Computed properties of Ti3Te2Se (C2/m)

This crystal was modelled from TiTe (P4/nmm) by replacing 33.3% of the Te by Se in an ordered pattern.

The geometry is from r2SCAN+D3(BJ) (VASP, 450 eV cutoff) under symmetry constraints. Values from rev-vdW-DF2 (VASP) follow a separate relaxation.

Computing times, on virtual CPUs of a shared Intel Xeon server
Method | k-points | One run
r2SCAN+D3(BJ) (VASP) | 7×5×7 | not given
r2SCAN+D3(BJ) (GPAW) | 7×5×7 | 18 min on 8 CPUs
rev-vdW-DF2 (VASP) | 7×5×7 | not given
One run is the wall time to compute the 12-atom cell from scratch, at fixed geometry with those k-points, plus any analysis of its bands, orbitals and charges, which differs between methods.

The density of states is a broadened average over interpolated bands, and can be 20% or more from the value at the Fermi level itself.

data_Ti3Te2Se
_symmetry_space_group_name_H-M 'C2/m'
_symmetry_Int_Tables_number 12
_cell_length_a 14.834
_cell_length_b 4.941
_cell_length_c 6.945
_cell_angle_alpha 90
_cell_angle_beta 90.31
_cell_angle_gamma 90
loop_
_atom_site_label
_atom_site_fract_x
_atom_site_fract_y
_atom_site_fract_z
Ti1 0.5837 0 0.1117
Ti2 0.0798 0 0.8758
Ti3 0.2475 0 0.1146
Te1 0.4184 0 0.3024
Se1 0.0844 0 0.2509
Te2 0.2498 0 0.7032

Method | Formation energy (eV/atom) | Volume per atom (Å³) | Density of states within 0.4 eV of E_F (states/eV per atom)
r2SCAN+D3(BJ) | −0.936 | 21.21 | 0.69
rev-vdW-DF2 | −0.835 | 21.25 | 0.78

It has no band gap in r2SCAN+D3(BJ), and the states at the Fermi level are mainly Ti d.

Its r2SCAN+D3(BJ) energy of mixing from TiTe and TiSe in the P4/nmm structure is +11 meV/atom.